Relaxed structures: PtNi2

Films of PtNi2 with (10-11) faces were cut to different thicknesses. Each has the bulk's composition, and bare surfaces. Indices refer to the conventional cell of the ordered crystal (P-3m1). On the cubic axes of the simpler crystal in which Ni and Pt aren't told apart, (10-11) is of the type {511}. The in-plane lattice was held at the bulk's, and all atoms relaxed.

The (10-11) surface of PtNi2 (P-3m1), 4.3 Å film, spin-polarized, relaxed in PBEsol (VASP):
6
Lattice="2.6293 0 0 -1.3146 6.5618 0 0 0 16.4956" pbc="T T F"
Ni 1.315 1.198 6.81
Pt 1.315 3.63 7.164
Ni 1.315 6.111 7.836
Ni 0 2.022 8.66
Pt 0 4.502 9.331
Ni 1.315 0.373 9.686

The (10-11) surface of PtNi2 (P-3m1), 6.4 Å film, spin-polarized, relaxed in PBEsol (VASP):
9
Lattice="2.6293 0 0 -1.3146 6.5618 0 0 0 18.6289" pbc="T T F"
Ni 1.315 1.208 6.813
Pt 1.315 3.646 7.143
Ni 1.315 6.167 7.914
Ni 0 1.962 8.676
Pt 0 4.459 9.314
Ni 1.315 0.393 9.953
Ni 1.315 2.751 10.715
Pt 1.315 5.272 11.485
Ni 0 1.148 11.816

The (10-11) surface of PtNi2 (P-3m1), 8.5 Å film, spin-polarized, relaxed in PBEsol (VASP):
12
Lattice="2.6293 0 0 -1.3146 6.5618 0 0 0 20.7622" pbc="T T F"
Ni 1.315 1.215 6.828
Pt 1.315 3.65 7.137
Ni 1.315 6.191 7.945
Ni 0 1.979 8.699
Pt 0 4.473 9.292
Ni 1.315 0.425 10.012
Ni 1.315 2.716 10.75
Pt 1.315 5.23 11.47
Ni 0 1.162 12.063
Ni 0 3.512 12.817
Pt 0 6.052 13.625
Ni 1.315 1.926 13.935

The (10-11) surface of PtNi2 (P-3m1), 10.7 Å film, spin-polarized, relaxed in PBEsol (VASP):
15
Lattice="2.6293 0 0 -1.3146 6.5618 0 0 0 22.8956" pbc="T T F"
Ni 1.315 1.217 6.838
Pt 1.315 3.651 7.13
Ni 1.315 6.199 7.962
Ni 0 1.988 8.71
Pt 0 4.474 9.287
Ni 1.315 0.443 10.026
Ni 1.315 2.732 10.78
Pt 1.315 5.244 11.448
Ni 0 1.195 12.116
Ni 0 3.483 12.87
Pt 0 6.014 13.608
Ni 1.315 1.939 14.185
Ni 1.315 4.289 14.934
Pt 0 0.275 15.765
Ni 0 2.709 16.057
